Relaxed structures: ZrTiS2Se2

Biaxial strain was applied to ZrTiS2Se2 in the (100) plane. Positive strain is tensile. Indices refer to the conventional cell of the ordered crystal (Pm). On the hexagonal axes of the simpler crystal in which Ti and Zr aren't told apart, (100) is of the type {0001}. The atoms and the rest of the lattice relaxed, so that the only stress is the imposed one.

ZrTiS2Se2 (Pm), -1.2% biaxial strain in the (100) plane, relaxed in PBE+D3(BJ) (GPAW):
{"group": "Pm", "cell": {"a": 5.816, "b": 3.513, "c": 6.086, "beta": 90.1}, "sites": [["S", "1a", 0.2494, 0, 0.3484], ["S", "1b", 0.2614, 0.5, 0.8187], ["Se", "1a", 0.7331, 0, 0.6569], ["Se", "1b", 0.7273, 0.5, 0.1762], ["Ti", "1b", 0.0107, 0.5, 0.4998], ["Zr", "1a", 0.0181, 0, 0]]}

ZrTiS2Se2 (Pm), +1.2% biaxial strain in the (100) plane, relaxed in PBE+D3(BJ) (GPAW):
{"group": "Pm", "cell": {"a": 5.747, "b": 3.598, "c": 6.234, "beta": 90.12}, "sites": [["S", "1a", 0.2457, 0, 0.3487], ["S", "1b", 0.2573, 0.5, 0.8185], ["Se", "1a", 0.7359, 0, 0.6571], ["Se", "1b", 0.7311, 0.5, 0.176], ["Ti", "1b", 0.0104, 0.5, 0.4995], ["Zr", "1a", 0.0196, 0, 0.0002]]}

ZrTiS2Se2 (Pm), +2.4% biaxial strain in the (100) plane, relaxed in PBE+D3(BJ) (GPAW):
{"group": "Pm", "cell": {"a": 5.713, "b": 3.641, "c": 6.308, "beta": 90.14}, "sites": [["S", "1a", 0.2437, 0, 0.3489], ["S", "1b", 0.2551, 0.5, 0.8185], ["Se", "1a", 0.7374, 0, 0.6572], ["Se", "1b", 0.733, 0.5, 0.1758], ["Ti", "1b", 0.0103, 0.5, 0.4993], ["Zr", "1a", 0.0204, 0, 0.0003]]}

ZrTiS2Se2 (Pm), +2.4% biaxial strain in the (100) plane, other dimensions held, relaxed in PBE+D3(BJ) (GPAW):
{"group": "Pm", "cell": {"a": 5.781, "b": 3.641, "c": 6.308, "beta": 90.11}, "sites": [["S", "1a", 0.2413, 0, 0.3486], ["S", "1b", 0.2525, 0.5, 0.8185], ["Se", "1a", 0.7399, 0, 0.6573], ["Se", "1b", 0.7357, 0.5, 0.176], ["Ti", "1b", 0.0104, 0.5, 0.4993], ["Zr", "1a", 0.0202, 0, 0.0002]]}
